Relaxed structures: IrBiS

In IrBiS, every Ir atom was replaced by Rh or Pt. Each began in the structure of IrBiS, and the atoms and the lattice relaxed within its symmetry.

IrBiS (P213), relaxed in LDA (GPAW):
{"group": "P2_13", "cell": {"a": 6.086}, "sites": [["Bi", "4a", 0.1302, 0.6302, 0.8698], ["Ir", "4a", 0.0248, 0.0248, 0.0248], ["S", "4a", 0.1179, 0.8821, 0.3821]]}

IrBiS (P213), relaxed in SCAN (VASP):
{"group": "P2_13", "cell": {"a": 6.14}, "sites": [["Bi", "4a", 0.1297, 0.6297, 0.8703], ["Ir", "4a", 0.0216, 0.0216, 0.0216], ["S", "4a", 0.1186, 0.8814, 0.3814]]}

RhBiS (P213), relaxed in SCAN (VASP):
{"group": "P2_13", "cell": {"a": 6.159}, "sites": [["Bi", "4a", 0.128, 0.628, 0.872], ["Rh", "4a", 0.0196, 0.0196, 0.0196], ["S", "4a", 0.1193, 0.8807, 0.3807]]}

PtBiS (P213), relaxed in LDA (GPAW):
{"group": "P2_13", "cell": {"a": 6.239}, "sites": [["Bi", "4a", 0.1315, 0.6315, 0.8685], ["Pt", "4a", 0.0233, 0.0233, 0.0233], ["S", "4a", 0.1144, 0.8856, 0.3856]]}

PtBiS (P213), relaxed in SCAN (VASP):
{"group": "P2_13", "cell": {"a": 6.312}, "sites": [["Bi", "4a", 0.1279, 0.6279, 0.8721], ["Pt", "4a", 0.0185, 0.0185, 0.0185], ["S", "4a", 0.1173, 0.8827, 0.3827]]}
